Relaxed structures: SiSn

The amount of Ge in SiSn was varied, by putting it in place of one Sn atom (next to 4 Sn) in cells of 20 and 10 atoms. In each cell the atoms and the lattice relaxed.

SiSn (I-4m2), relaxed in LDA (CP2K):
{"group": "I-4m2", "cell": {"a": 4.172, "c": 29.556}, "sites": [["Si", "2c", 0, 0.5, 0.25], ["Si", "4e", 0, 0, 0.2084], ["Si", "4e", 0, 0, 0.3921], ["Sn", "2a", 0, 0, 0], ["Sn", "4f", 0, 0.5, 0.0581], ["Sn", "4f", 0, 0.5, 0.6581]]}

Ge substituting for Sn (next to 4 Sn) in SiSn (I-4m2), 10% Ge, relaxed in r2SCAN (our DFT code):
{"group": "C222", "cell": {"a": 5.951, "b": 29.935, "c": 5.951}, "sites": [["Ge", "2a", 0, 0, 0], ["Si", "4g", 0, 0.2074, 0], ["Si", "4g", 0, 0.3936, 0], ["Si", "4h", 0, 0.1062, 0.5], ["Si", "4h", 0, 0.2913, 0.5], ["Si", "4k", 0.25, 0.25, 0.2485], ["Sn", "2c", 0, 0.5, 0.5], ["Sn", "8l", 0.2404, 0.0558, 0.2401], ["Sn", "8l", 0.2476, 0.343, 0.7468]]}

Ge substituting for Sn (next to 4 Sn) in SiSn (I-4m2), 10% Ge, relaxed in PBEsol (our DFT code):
{"group": "C222", "cell": {"a": 5.935, "b": 29.787, "c": 5.936}, "sites": [["Ge", "2a", 0, 0, 0], ["Si", "4g", 0, 0.2078, 0], ["Si", "4g", 0, 0.3933, 0], ["Si", "4h", 0, 0.1065, 0.5], ["Si", "4h", 0, 0.2908, 0.5], ["Si", "4k", 0.25, 0.25, 0.2481], ["Sn", "2c", 0, 0.5, 0.5], ["Sn", "8l", 0.2404, 0.056, 0.24], ["Sn", "8l", 0.2475, 0.3426, 0.7466]]}

Ge substituting for Sn (next to 4 Sn) in SiSn (I-4m2), 10% Ge, relaxed in r2SCAN+D3(BJ)-ATM (our DFT code):
{"group": "C222", "cell": {"a": 5.932, "b": 29.834, "c": 5.932}, "sites": [["Ge", "2a", 0, 0, 0], ["Si", "4g", 0, 0.2074, 0], ["Si", "4g", 0, 0.3936, 0], ["Si", "4h", 0, 0.1062, 0.5], ["Si", "4h", 0, 0.2913, 0.5], ["Si", "4k", 0.25, 0.25, 0.2485], ["Sn", "2c", 0, 0.5, 0.5], ["Sn", "8l", 0.2403, 0.0558, 0.2401], ["Sn", "8l", 0.2475, 0.343, 0.7467]]}

Ge substituting for Sn (next to 4 Sn) in SiSn (I-4m2), 10% Ge, relaxed in HSE06 (our DFT code):
{"group": "C222", "cell": {"a": 5.943, "b": 29.897, "c": 5.943}, "sites": [["Ge", "2a", 0, 0, 0], ["Si", "4g", 0, 0.2073, 0], ["Si", "4g", 0, 0.3937, 0], ["Si", "4h", 0, 0.1062, 0.5], ["Si", "4h", 0, 0.2914, 0.5], ["Si", "4k", 0.25, 0.25, 0.2485], ["Sn", "2c", 0, 0.5, 0.5], ["Sn", "8l", 0.2406, 0.0558, 0.2404], ["Sn", "8l", 0.2476, 0.343, 0.7469]]}

Ge substituting for Sn (next to 4 Sn) in SiSn (I-4m2), 10% Ge, relaxed in LDA (CP2K):
{"group": "C222", "cell": {"a": 5.861, "b": 29.364, "c": 5.861}, "sites": [["Ge", "2a", 0, 0, 0], ["Si", "4g", 0, 0.2071, 0], ["Si", "4g", 0, 0.394, 0], ["Si", "4h", 0, 0.1058, 0.5], ["Si", "4h", 0, 0.2916, 0.5], ["Si", "4k", 0.25, 0.25, 0.2484], ["Sn", "2c", 0, 0.5, 0.5], ["Sn", "8l", 0.2411, 0.0554, 0.2409], ["Sn", "8l", 0.2477, 0.3433, 0.7469]]}

Ge substituting for Sn (next to 4 Sn) in SiSn (I-4m2), 20% Ge, relaxed in r2SCAN (our DFT code):
10
Lattice="0 4.1813 0 4.1813 0 0 2.0907 -2.0907 -14.8362" pbc="T T T"
Sn 4.181 2.091 -13.262
Si 4.181 0 -11.74
Sn 2.091 0 -10.216
Si 2.091 2.091 -8.68
Si 4.181 2.091 -7.418
Si 4.181 0 -6.156
Sn 2.091 0 -4.62
Si 2.091 2.091 -3.096
Sn 4.181 2.091 -1.574
Ge 0 0 0

Ge substituting for Sn (next to 4 Sn) in SiSn (I-4m2), 20% Ge, relaxed in PBEsol (our DFT code):
10
Lattice="0 4.1713 0 4.1713 0 0 2.0856 -2.0856 -14.7654" pbc="T T T"
Sn 4.171 2.086 -13.193
Si 4.171 0 -11.676
Sn 2.086 0 -10.157
Si 2.086 2.086 -8.628
Si 4.171 2.086 -7.383
Si 4.171 0 -6.137
Sn 2.086 0 -4.608
Si 2.086 2.086 -3.089
Sn 4.171 2.086 -1.572
Ge 0 0 0

Ge substituting for Sn (next to 4 Sn) in SiSn (I-4m2), 20% Ge, relaxed in r2SCAN+D3(BJ)-ATM (our DFT code):
10
Lattice="0 4.1676 0 4.1676 0 0 2.0838 -2.0838 -14.7862" pbc="T T T"
Sn 4.168 2.084 -13.218
Si 4.168 0 -11.701
Sn 2.084 0 -10.183
Si 2.084 2.084 -8.651
Si 4.168 2.084 -7.393
Si 4.168 0 -6.135
Sn 2.084 0 -4.604
Si 2.084 2.084 -3.085
Sn 4.168 2.084 -1.568
Ge 0 0 0

Ge substituting for Sn (next to 4 Sn) in SiSn (I-4m2), 20% Ge, relaxed in HSE06 (our DFT code):
10
Lattice="0 4.1763 0 4.1763 0 0 2.0881 -2.0881 -14.8214" pbc="T T T"
Sn 4.176 2.088 -13.247
Si 4.176 0 -11.728
Sn 2.088 0 -10.206
Si 2.088 2.088 -8.673
Si 4.176 2.088 -7.411
Si 4.176 0 -6.148
Sn 2.088 0 -4.615
Si 2.088 2.088 -3.094
Sn 4.176 2.088 -1.574
Ge 0 0 0

Ge substituting for Sn (next to 4 Sn) in SiSn (I-4m2), 20% Ge, relaxed in LDA (CP2K):
10
Lattice="0 4.1196 0 4.1196 0 0 2.0598 -2.0598 -14.568" pbc="T T T"
Sn 4.12 2.06 -13.028
Si 4.12 0 -11.535
Sn 2.06 0 -10.038
Si 2.06 2.06 -8.532
Si 4.12 2.06 -7.284
Si 4.12 0 -6.036
Sn 2.06 0 -4.53
Si 2.06 2.06 -3.034
Sn 4.12 2.06 -1.54
Ge 0 0 0
